Relaxed structures: MoPt2Ag

Films of MoPt2Ag with (110) faces were cut to different thicknesses. Each has the bulk's composition, and bare surfaces. The in-plane lattice was held at the bulk's, and all atoms relaxed.

MoPt2Ag (P4/mmm), relaxed in r2SCAN+SOC:
{"group": "P4/mmm", "cell": {"a": 2.794, "c": 8.021}, "sites": [["Ag", "1b", 0, 0, 0.5], ["Mo", "1a", 0, 0, 0], ["Pt", "2h", 0.5, 0.5, 0.2331]]}

The (110) surface of MoPt2Ag (P4/mmm), 3.9 Å film, relaxed in r2SCAN:
8
Lattice="8.0073 0 0 0 3.9567 0 0 0 14.9662" pbc="T T F"
Pt 1.838 0 6.494
Pt 6.169 0 6.494
Ag 4.004 1.978 6.476
Mo 0 1.978 6.657
Mo 0 0 8.309
Ag 4.004 0 8.49
Pt 1.838 1.978 8.473
Pt 6.169 1.978 8.473

The (110) surface of MoPt2Ag (P4/mmm), 3.9 Å film, relaxed in PBEsol:
8
Lattice="7.9295 0 0 0 3.9322 0 0 0 14.9662" pbc="T T F"
Pt 1.848 0 6.519
Pt 6.081 0 6.519
Ag 3.965 1.966 6.475
Mo 0 1.966 6.659
Mo 0 0 8.308
Pt 1.848 1.966 8.447
Pt 6.081 1.966 8.447
Ag 3.965 0 8.491

The (110) surface of MoPt2Ag (P4/mmm), 3.9 Å film, relaxed in r2SCAN+SOC:
8
Lattice="8.023 0 0 0 3.9508 0 0 0 14.9662" pbc="T T F"
Pt 1.856 0 6.512
Pt 6.167 0 6.512
Ag 4.012 1.975 6.467
Mo 0 1.975 6.659
Mo 0 0 8.307
Ag 4.012 0 8.499
Pt 1.856 1.975 8.454
Pt 6.167 1.975 8.454

The (110) surface of MoPt2Ag (P4/mmm), 5.9 Å film, relaxed in r2SCAN:
12
Lattice="8.0073 0 0 0 3.9567 0 0 0 16.9324" pbc="T T F"
Ag 4.004 1.978 6.416
Pt 1.777 0 6.46
Pt 6.231 0 6.46
Mo 0 1.978 6.625
Mo 0 0 8.466
Ag 4.004 0 8.466
Pt 1.875 1.978 8.466
Pt 6.132 1.978 8.466
Mo 0 1.978 10.307
Pt 1.777 0 10.472
Pt 6.231 0 10.472
Ag 4.004 1.978 10.517

The (110) surface of MoPt2Ag (P4/mmm), 5.9 Å film, relaxed in PBEsol:
12
Lattice="7.9295 0 0 0 3.9322 0 0 0 16.9324" pbc="T T F"
Ag 3.965 1.966 6.434
Pt 1.787 0 6.49
Pt 6.142 0 6.49
Mo 0 1.966 6.629
Mo 0 0 8.466
Ag 3.965 0 8.466
Pt 1.87 1.966 8.466
Pt 6.06 1.966 8.466
Mo 0 1.966 10.304
Pt 1.787 0 10.443
Pt 6.142 0 10.443
Ag 3.965 1.966 10.499

The (110) surface of MoPt2Ag (P4/mmm), 5.9 Å film, relaxed in r2SCAN+SOC:
12
Lattice="8.023 0 0 0 3.9508 0 0 0 16.9324" pbc="T T F"
Ag 4.012 1.975 6.413
Pt 1.787 0 6.477
Pt 6.236 0 6.477
Mo 0 1.975 6.621
Mo 0 0 8.466
Ag 4.012 0 8.466
Pt 1.879 1.975 8.466
Pt 6.144 1.975 8.466
Mo 0 1.975 10.311
Pt 1.787 0 10.455
Pt 6.236 0 10.455
Ag 4.012 1.975 10.519

The (110) surface of MoPt2Ag (P4/mmm), 7.9 Å film, relaxed in r2SCAN:
16
Lattice="8.0073 0 0 0 3.9567 0 0 0 18.8986" pbc="T T F"
Ag 4.004 1.978 6.333
Pt 1.818 0 6.486
Pt 6.189 0 6.486
Mo 0 1.978 6.641
Mo 0 0 8.399
Ag 4.004 0 8.388
Pt 1.887 1.978 8.468
Pt 6.121 1.978 8.468
Pt 1.887 0 10.431
Pt 6.121 0 10.431
Mo 0 1.978 10.499
Ag 4.004 1.978 10.511
Mo 0 0 12.258
Pt 1.818 1.978 12.413
Pt 6.189 1.978 12.413
Ag 4.004 0 12.566

The (110) surface of MoPt2Ag (P4/mmm), 7.9 Å film, relaxed in PBEsol:
16
Lattice="7.9295 0 0 0 3.9322 0 0 0 18.8986" pbc="T T F"
Ag 3.965 1.966 6.373
Pt 1.821 0 6.519
Pt 6.109 0 6.519
Mo 0 1.966 6.648
Mo 0 0 8.415
Ag 3.965 0 8.403
Pt 1.879 1.966 8.474
Pt 6.05 1.966 8.474
Pt 1.879 0 10.425
Pt 6.05 0 10.425
Mo 0 1.966 10.484
Ag 3.965 1.966 10.495
Mo 0 0 12.25
Pt 1.821 1.966 12.38
Pt 6.109 1.966 12.38
Ag 3.965 0 12.526

The (110) surface of MoPt2Ag (P4/mmm), 7.9 Å film, relaxed in r2SCAN+SOC:
16
Lattice="8.023 0 0 0 3.9508 0 0 0 18.8986" pbc="T T F"
Ag 4.012 1.975 6.343
Pt 1.834 0 6.505
Pt 6.189 0 6.505
Mo 0 1.975 6.638
Mo 0 0 8.392
Ag 4.012 0 8.395
Pt 1.89 1.975 8.471
Pt 6.133 1.975 8.471
Pt 1.89 0 10.427
Pt 6.133 0 10.427
Mo 0 1.975 10.507
Ag 4.012 1.975 10.504
Mo 0 0 12.26
Pt 1.834 1.975 12.393
Pt 6.189 1.975 12.393
Ag 4.012 0 12.555
